Relaxed structures: CdZnSi2P4

In CdZnSi2P4, one Cd atom in 5 was replaced by Au or Hg. All runs used one cell of 40 atoms, in which the atoms and the lattice relaxed.

CdZnSi2P4 (I-4), relaxed in GAM (VASP):
{"group": "I-4", "cell": {"a": 5.562, "c": 10.502}, "sites": [["Cd", "2a", 0, 0, 0], ["P", "8g", 0.2116, 0.2392, 0.3698], ["Si", "2b", 0, 0, 0.5], ["Si", "2c", 0, 0.5, 0.25], ["Zn", "2d", 0, 0.5, 0.75]]}

Au substituting for Cd in CdZnSi2P4 (I-4), 1 in 5, spin-polarized, relaxed in r2SCAN (our DFT code):
{"group": "I-4", "cell": {"a": 12.356, "c": 10.434}, "sites": [["Au", "2a", 0, 0, 0], ["Cd", "8g", 0.0998, 0.2992, 0.5012], ["P", "8g", 0.0345, 0.6478, 0.8703], ["P", "8g", 0.0474, 0.1618, 0.1192], ["P", "8g", 0.0516, 0.1344, 0.6322], ["P", "8g", 0.064, 0.653, 0.3674], ["P", "8g", 0.237, 0.2502, 0.8678], ["Si", "2b", 0, 0, 0.5], ["Si", "2d", 0, 0.5, 0.75], ["Si", "8g", 0.0992, 0.801, 0.2457], ["Si", "8g", 0.1022, 0.302, 0.999], ["Zn", "2c", 0, 0.5, 0.25], ["Zn", "8g", 0.0989, 0.8029, 0.7552]]}

Au substituting for Cd in CdZnSi2P4 (I-4), 1 in 5, spin-polarized, relaxed in PBEsol (our DFT code):
{"group": "I-4", "cell": {"a": 12.274, "c": 10.428}, "sites": [["Au", "2a", 0, 0, 0], ["Cd", "8g", 0.0997, 0.2994, 0.5012], ["P", "8g", 0.0357, 0.6487, 0.8701], ["P", "8g", 0.0481, 0.1601, 0.1198], ["P", "8g", 0.051, 0.1356, 0.632], ["P", "8g", 0.0628, 0.6525, 0.3675], ["P", "8g", 0.2381, 0.2505, 0.8681], ["Si", "2b", 0, 0, 0.5], ["Si", "2d", 0, 0.5, 0.75], ["Si", "8g", 0.099, 0.8012, 0.2458], ["Si", "8g", 0.1021, 0.3016, 0.9994], ["Zn", "2c", 0, 0.5, 0.25], ["Zn", "8g", 0.0992, 0.8029, 0.7546]]}

Au substituting for Cd in CdZnSi2P4 (I-4), 1 in 5, spin-polarized, relaxed in GAM (VASP):
{"group": "I-4", "cell": {"a": 12.431, "c": 10.432}, "sites": [["Au", "2a", 0, 0, 0], ["Cd", "8g", 0.0996, 0.2995, 0.5007], ["P", "8g", 0.0321, 0.6462, 0.8703], ["P", "8g", 0.0453, 0.1639, 0.1198], ["P", "8g", 0.0534, 0.132, 0.6316], ["P", "8g", 0.0671, 0.6543, 0.3677], ["P", "8g", 0.2342, 0.2483, 0.8682], ["Si", "2b", 0, 0, 0.5], ["Si", "2d", 0, 0.5, 0.75], ["Si", "8g", 0.0995, 0.8009, 0.2463], ["Si", "8g", 0.1016, 0.3012, 0.9991], ["Zn", "2c", 0, 0.5, 0.25], ["Zn", "8g", 0.0987, 0.8028, 0.7545]]}

Au substituting for Cd in CdZnSi2P4 (I-4), 1 in 5, spin-polarized, relaxed in r2SCAN+D4 (our DFT code):
{"group": "I-4", "cell": {"a": 12.311, "c": 10.396}, "sites": [["Au", "2a", 0, 0, 0], ["Cd", "8g", 0.0998, 0.2992, 0.5013], ["P", "8g", 0.0346, 0.6479, 0.8702], ["P", "8g", 0.0476, 0.1618, 0.1193], ["P", "8g", 0.0515, 0.1345, 0.6323], ["P", "8g", 0.0638, 0.6529, 0.3674], ["P", "8g", 0.2372, 0.2504, 0.8677], ["Si", "2b", 0, 0, 0.5], ["Si", "2d", 0, 0.5, 0.75], ["Si", "8g", 0.0992, 0.801, 0.2457], ["Si", "8g", 0.1023, 0.3021, 0.999], ["Zn", "2c", 0, 0.5, 0.25], ["Zn", "8g", 0.0989, 0.803, 0.7552]]}

Au substituting for Cd in CdZnSi2P4 (I-4), 1 in 5, spin-polarized, relaxed in HSE06 (our DFT code):
{"group": "I-4", "cell": {"a": 12.393, "c": 10.422}, "sites": [["Au", "2a", 0, 0, 0], ["Cd", "8g", 0.0999, 0.2992, 0.5013], ["P", "8g", 0.0339, 0.6469, 0.8706], ["P", "8g", 0.0463, 0.1628, 0.1183], ["P", "8g", 0.0526, 0.1338, 0.6319], ["P", "8g", 0.0645, 0.6536, 0.368], ["P", "8g", 0.2367, 0.2496, 0.8678], ["Si", "2b", 0, 0, 0.5], ["Si", "2d", 0, 0.5, 0.75], ["Si", "8g", 0.0992, 0.8008, 0.2457], ["Si", "8g", 0.1023, 0.3023, 0.9984], ["Zn", "2c", 0, 0.5, 0.25], ["Zn", "8g", 0.0986, 0.8032, 0.7557]]}

Hg substituting for Cd in CdZnSi2P4 (I-4), 1 in 5, relaxed in r2SCAN (our DFT code):
{"group": "I-4", "cell": {"a": 12.348, "c": 10.522}, "sites": [["Cd", "8g", 0.0998, 0.3001, 0.4998], ["Hg", "2a", 0, 0, 0], ["P", "8g", 0.0351, 0.6483, 0.8697], ["P", "8g", 0.0486, 0.1644, 0.1304], ["P", "8g", 0.0515, 0.1352, 0.6302], ["P", "8g", 0.0653, 0.6517, 0.3693], ["P", "8g", 0.235, 0.2481, 0.8698], ["Si", "2b", 0, 0, 0.5], ["Si", "2d", 0, 0.5, 0.75], ["Si", "8g", 0.0999, 0.2998, 0], ["Si", "8g", 0.1, 0.8004, 0.2499], ["Zn", "2c", 0, 0.5, 0.25], ["Zn", "8g", 0.1, 0.7998, 0.7498]]}

Hg substituting for Cd in CdZnSi2P4 (I-4), 1 in 5, relaxed in PBEsol (our DFT code):
{"group": "I-4", "cell": {"a": 12.27, "c": 10.511}, "sites": [["Cd", "8g", 0.0997, 0.3001, 0.4999], ["Hg", "2a", 0, 0, 0], ["P", "8g", 0.0362, 0.6489, 0.8696], ["P", "8g", 0.0493, 0.1633, 0.1305], ["P", "8g", 0.051, 0.1363, 0.6302], ["P", "8g", 0.0641, 0.6511, 0.3693], ["P", "8g", 0.2362, 0.2486, 0.8698], ["Si", "2b", 0, 0, 0.5], ["Si", "2d", 0, 0.5, 0.75], ["Si", "8g", 0.0999, 0.2998, 0], ["Si", "8g", 0.1, 0.8004, 0.2499], ["Zn", "2c", 0, 0.5, 0.25], ["Zn", "8g", 0.1001, 0.7997, 0.7497]]}

Hg substituting for Cd in CdZnSi2P4 (I-4), 1 in 5, relaxed in GAM (VASP):
{"group": "I-4", "cell": {"a": 12.431, "c": 10.51}, "sites": [["Cd", "8g", 0.0998, 0.3001, 0.4998], ["Hg", "2a", 0, 0, 0], ["P", "8g", 0.0325, 0.6466, 0.8698], ["P", "8g", 0.0468, 0.1671, 0.1302], ["P", "8g", 0.0533, 0.1326, 0.63], ["P", "8g", 0.0678, 0.6533, 0.3696], ["P", "8g", 0.2325, 0.2465, 0.8699], ["Si", "2b", 0, 0, 0.5], ["Si", "2d", 0, 0.5, 0.75], ["Si", "8g", 0.0999, 0.2998, 0.9999], ["Si", "8g", 0.1001, 0.8002, 0.2499], ["Zn", "2c", 0, 0.5, 0.25], ["Zn", "8g", 0.0999, 0.7999, 0.7499]]}

Hg substituting for Cd in CdZnSi2P4 (I-4), 1 in 5, relaxed in r2SCAN+D4 (our DFT code):
{"group": "I-4", "cell": {"a": 12.303, "c": 10.486}, "sites": [["Cd", "8g", 0.0997, 0.3001, 0.4998], ["Hg", "2a", 0, 0, 0], ["P", "8g", 0.0352, 0.6484, 0.8696], ["P", "8g", 0.0488, 0.1643, 0.1305], ["P", "8g", 0.0514, 0.1353, 0.6303], ["P", "8g", 0.0652, 0.6515, 0.3693], ["P", "8g", 0.2352, 0.2482, 0.8697], ["Si", "2b", 0, 0, 0.5], ["Si", "2d", 0, 0.5, 0.75], ["Si", "8g", 0.0999, 0.2998, 0], ["Si", "8g", 0.1, 0.8004, 0.2499], ["Zn", "2c", 0, 0.5, 0.25], ["Zn", "8g", 0.1, 0.7998, 0.7498]]}

Hg substituting for Cd in CdZnSi2P4 (I-4), 1 in 5, relaxed in HSE06 (our DFT code):
{"group": "I-4", "cell": {"a": 12.381, "c": 10.512}, "sites": [["Cd", "8g", 0.0997, 0.3002, 0.4998], ["Hg", "2a", 0, 0, 0], ["P", "8g", 0.0346, 0.6475, 0.8701], ["P", "8g", 0.0478, 0.1647, 0.1299], ["P", "8g", 0.0523, 0.1347, 0.6298], ["P", "8g", 0.0659, 0.6525, 0.3697], ["P", "8g", 0.2345, 0.2473, 0.8702], ["Si", "2b", 0, 0, 0.5], ["Si", "2d", 0, 0.5, 0.75], ["Si", "8g", 0.1, 0.2997, 0], ["Si", "8g", 0.1, 0.8004, 0.2499], ["Zn", "2c", 0, 0.5, 0.25], ["Zn", "8g", 0.1, 0.7998, 0.7498]]}
